Relaxed structures: CaZrSi2O7

In CaZrSi2O7, one Si atom in 6 was replaced by Ge or Bi. All runs used one cell of 33 atoms, in which the atoms and the lattice relaxed.

CaZrSi2O7 (C2), relaxed in HSE06:
{"group": "C2", "cell": {"a": 6.846, "b": 8.691, "c": 4.691, "beta": 101.72}, "sites": [["Ca", "2a", 0, 0.9992, 0], ["O", "2b", 0, 0.2344, 0.5], ["O", "4c", 0.1243, 0.7923, 0.2818], ["O", "4c", 0.1888, 0.4475, 0.2369], ["O", "4c", 0.2363, 0.648, 0.791], ["Si", "4c", 0.2124, 0.2862, 0.4169], ["Zr", "2a", 0, 0.6095, 0]]}

CaZrSi2O7 (C2), relaxed in r2SCAN+D3(BJ)-ATM:
{"group": "C2", "cell": {"a": 6.843, "b": 8.652, "c": 4.681, "beta": 101.47}, "sites": [["Ca", "2a", 0, 0.001, 0], ["O", "2b", 0, 0.2341, 0.5], ["O", "4c", 0.1244, 0.7937, 0.2796], ["O", "4c", 0.1916, 0.4475, 0.2365], ["O", "4c", 0.2348, 0.6463, 0.7864], ["Si", "4c", 0.2135, 0.2863, 0.4191], ["Zr", "2a", 0, 0.6087, 0]]}

CaZrSi2O7 (C2), relaxed in HISS:
{"group": "C2", "cell": {"a": 6.824, "b": 8.662, "c": 4.674, "beta": 101.67}, "sites": [["Ca", "2a", 0, 0.9992, 0], ["O", "2b", 0, 0.2361, 0.5], ["O", "4c", 0.1245, 0.7919, 0.282], ["O", "4c", 0.1898, 0.4471, 0.2369], ["O", "4c", 0.2362, 0.6481, 0.7899], ["Si", "4c", 0.2127, 0.2862, 0.4171], ["Zr", "2a", 0, 0.6094, 0]]}

Ge substituting for Si in CaZrSi2O7 (C2), 1 in 6, relaxed in PBEsol:
33
Lattice="5.9085 -0.0149 4.6232 4.3878 -4.3374 -4.6193 4.3843 4.3589 -4.6429" pbc="T T T"
Ca 8.742 0.034 -9.169
O 7.22 -1.768 -5.933
O 10.256 -0.462 -5.76
O 6.202 1.28 -5.607
Zr 11.288 0.946 -4.675
Ca 7.771 -0.002 -4.601
Zr 4.392 0.948 -4.61
O 9.476 1.164 -3.716
O 5.984 -3.046 -3.644
O 12.39 -0.432 -3.568
O 5.475 -0.435 -3.52
O 8.36 -1.785 -3.325
O 4.96 2.547 -3.325
Si 5.441 -1.84 -2.678
Si 12.324 -1.836 -2.723
Ge 8.92 2.484 -2.709
O 10.766 -2.251 -2.391
O 3.888 -2.279 -2.319
O 7.3 1.871 -2.306
Si 9.233 -1.836 -1.956
Si 2.336 -1.851 -1.924
Si 5.796 2.456 -1.941
O 6.281 -1.801 -1.289
O 9.776 2.574 -1.209
O 2.324 -0.448 -1.08
O 9.22 -0.439 -1.097
O 8.72 -3.055 -0.984
O 5.208 1.281 -0.97
Ca 6.855 0.014 -0.025
Zr 3.392 0.971 -0.024
O 4.531 -0.385 1.025
O 8.48 1.265 0.968
O 7.401 -1.805 1.306

Bi substituting for Si in CaZrSi2O7 (C2), 1 in 6, spin-polarized, relaxed in HSE06:
33
Lattice="5.9305 -0.0647 4.6404 4.4438 -4.3404 -4.6403 4.4595 4.507 -4.7814" pbc="T T T"
Ca 8.812 0.191 -9.102
O 11.005 -0.47 -6.211
O 7.263 -1.633 -6.016
O 6.258 1.412 -5.676
Zr 11.495 0.978 -4.93
Zr 4.398 1.069 -4.63
Ca 7.585 0.033 -4.421
O 9.655 0.892 -4.087
O 6.017 -2.943 -3.74
O 12.522 -0.339 -3.652
O 5.374 -0.396 -3.476
O 5.042 2.63 -3.368
O 8.375 -1.767 -3.289
Bi 9.151 2.59 -2.981
Si 12.403 -1.729 -2.797
Si 5.397 -1.84 -2.707
O 10.849 -2.079 -2.474
O 7.31 1.537 -2.519
O 3.845 -2.352 -2.429
Si 5.999 2.443 -2.09
Si 9.33 -1.78 -1.98
Si 2.327 -1.903 -1.894
O 6.226 -1.858 -1.309
O 2.468 -0.486 -1.086
O 9.276 -0.37 -1.141
O 9.858 2.664 -1.098
O 8.885 -2.979 -0.954
O 5.277 1.555 -0.962
Ca 6.917 0.067 -0.172
Zr 3.405 1.113 -0.119
O 4.747 -0.078 0.847
O 8.497 1.349 0.947
O 7.296 -1.884 1.406

Bi substituting for Si in CaZrSi2O7 (C2), 1 in 6, spin-polarized, relaxed in PBEsol:
33
Lattice="5.9197 -0.0556 4.6466 4.4275 -4.3298 -4.6444 4.453 4.5012 -4.781" pbc="T T T"
Ca 8.793 0.206 -9.104
O 11.017 -0.464 -6.235
O 7.255 -1.619 -6.007
O 6.228 1.395 -5.682
Zr 11.479 0.973 -4.94
Zr 4.379 1.072 -4.63
Ca 7.56 0.039 -4.425
O 9.636 0.849 -4.111
O 6.002 -2.943 -3.736
O 12.515 -0.31 -3.649
O 5.362 -0.38 -3.476
O 5.014 2.641 -3.366
O 8.33 -1.751 -3.291
Bi 9.167 2.579 -2.987
Si 12.384 -1.706 -2.789
Si 5.386 -1.83 -2.699
O 10.82 -2.048 -2.479
O 7.298 1.506 -2.538
O 3.824 -2.354 -2.437
Si 5.996 2.435 -2.1
Si 9.296 -1.753 -1.981
Si 2.303 -1.9 -1.894
O 6.213 -1.841 -1.291
O 2.447 -0.48 -1.075
O 9.23 -0.336 -1.137
O 9.833 2.695 -1.07
O 8.874 -2.958 -0.941
O 5.278 1.554 -0.95
Ca 6.904 0.077 -0.17
Zr 3.398 1.108 -0.112
O 4.753 -0.06 0.857
O 8.475 1.342 0.96
O 7.25 -1.864 1.404

Bi substituting for Si in CaZrSi2O7 (C2), 1 in 6, spin-polarized, relaxed in r2SCAN:
33
Lattice="5.9331 -0.0561 4.6263 4.4409 -4.3489 -4.6282 4.4662 4.5206 -4.7644" pbc="T T T"
Ca 8.837 0.191 -9.1
O 11.043 -0.469 -6.22
O 7.262 -1.624 -5.991
O 6.253 1.413 -5.666
Zr 11.516 0.981 -4.922
Zr 4.394 1.073 -4.62
Ca 7.584 0.038 -4.408
O 9.678 0.844 -4.064
O 6.011 -2.944 -3.722
O 12.554 -0.325 -3.642
O 5.371 -0.393 -3.457
O 5.048 2.644 -3.36
O 8.36 -1.758 -3.272
Bi 9.155 2.593 -3.003
Si 12.411 -1.713 -2.789
Si 5.387 -1.84 -2.691
O 10.851 -2.047 -2.48
O 7.309 1.516 -2.503
O 3.835 -2.353 -2.418
Si 6.012 2.452 -2.088
Si 9.331 -1.768 -1.976
Si 2.315 -1.906 -1.89
O 6.212 -1.855 -1.289
O 2.447 -0.492 -1.066
O 9.261 -0.36 -1.133
O 9.845 2.683 -1.107
O 8.905 -2.973 -0.95
O 5.283 1.581 -0.948
Ca 6.927 0.079 -0.179
Zr 3.405 1.121 -0.11
O 4.772 -0.039 0.874
O 8.5 1.36 0.957
O 7.288 -1.871 1.394

Bi substituting for Si in CaZrSi2O7 (C2), 1 in 6, spin-polarized, relaxed in r2SCAN+D3(BJ)-ATM:
33
Lattice="5.9205 -0.0519 4.6069 4.4298 -4.3428 -4.6105 4.4596 4.517 -4.7441" pbc="T T T"
Ca 8.831 0.188 -9.082
O 11.031 -0.462 -6.208
O 7.247 -1.617 -5.963
O 6.237 1.409 -5.646
Zr 11.498 0.983 -4.903
Zr 4.384 1.071 -4.605
Ca 7.571 0.041 -4.393
O 9.667 0.828 -4.036
O 5.995 -2.94 -3.707
O 12.54 -0.316 -3.631
O 5.358 -0.389 -3.441
O 8.332 -1.751 -3.256
O 5.036 2.644 -3.349
Bi 9.129 2.591 -3.007
Si 12.387 -1.702 -2.779
Si 5.373 -1.836 -2.679
O 10.827 -2.031 -2.476
O 7.294 1.508 -2.49
O 3.823 -2.35 -2.405
Si 6.002 2.453 -2.08
Si 9.31 -1.759 -1.968
Si 2.305 -1.902 -1.883
O 6.192 -1.85 -1.276
O 2.434 -0.493 -1.052
O 9.233 -0.355 -1.125
O 9.818 2.681 -1.117
O 8.891 -2.965 -0.944
O 5.274 1.589 -0.937
Ca 6.916 0.084 -0.179
Zr 3.398 1.122 -0.106
O 4.772 -0.023 0.888
O 8.482 1.36 0.956
O 7.27 -1.859 1.382

Bi substituting for Si in CaZrSi2O7 (C2), 1 in 6, spin-polarized, relaxed in HISS:
33
Lattice="5.9129 -0.0626 4.6085 4.4277 -4.3246 -4.6065 4.4522 4.5076 -4.7541" pbc="T T T"
Ca 8.805 0.192 -9.071
O 10.97 -0.456 -6.167
O 7.235 -1.617 -5.975
O 6.248 1.421 -5.642
Zr 11.468 1.004 -4.889
Zr 4.391 1.07 -4.609
Ca 7.574 0.045 -4.391
O 9.636 0.916 -4.027
O 5.994 -2.928 -3.714
O 12.5 -0.323 -3.632
O 5.362 -0.392 -3.452
O 5.034 2.627 -3.352
O 8.345 -1.755 -3.264
Bi 9.085 2.605 -2.975
Si 12.369 -1.705 -2.784
Si 5.379 -1.83 -2.688
O 10.818 -2.042 -2.467
O 7.284 1.54 -2.49
O 3.835 -2.329 -2.402
Si 5.978 2.449 -2.074
Si 9.303 -1.771 -1.967
Si 2.319 -1.897 -1.881
O 6.204 -1.852 -1.297
O 2.446 -0.489 -1.069
O 9.242 -0.373 -1.126
O 9.833 2.649 -1.13
O 8.864 -2.972 -0.954
O 5.255 1.565 -0.957
Ca 6.903 0.074 -0.172
Zr 3.394 1.117 -0.12
O 4.747 -0.063 0.849
O 8.479 1.361 0.937
O 7.285 -1.877 1.39
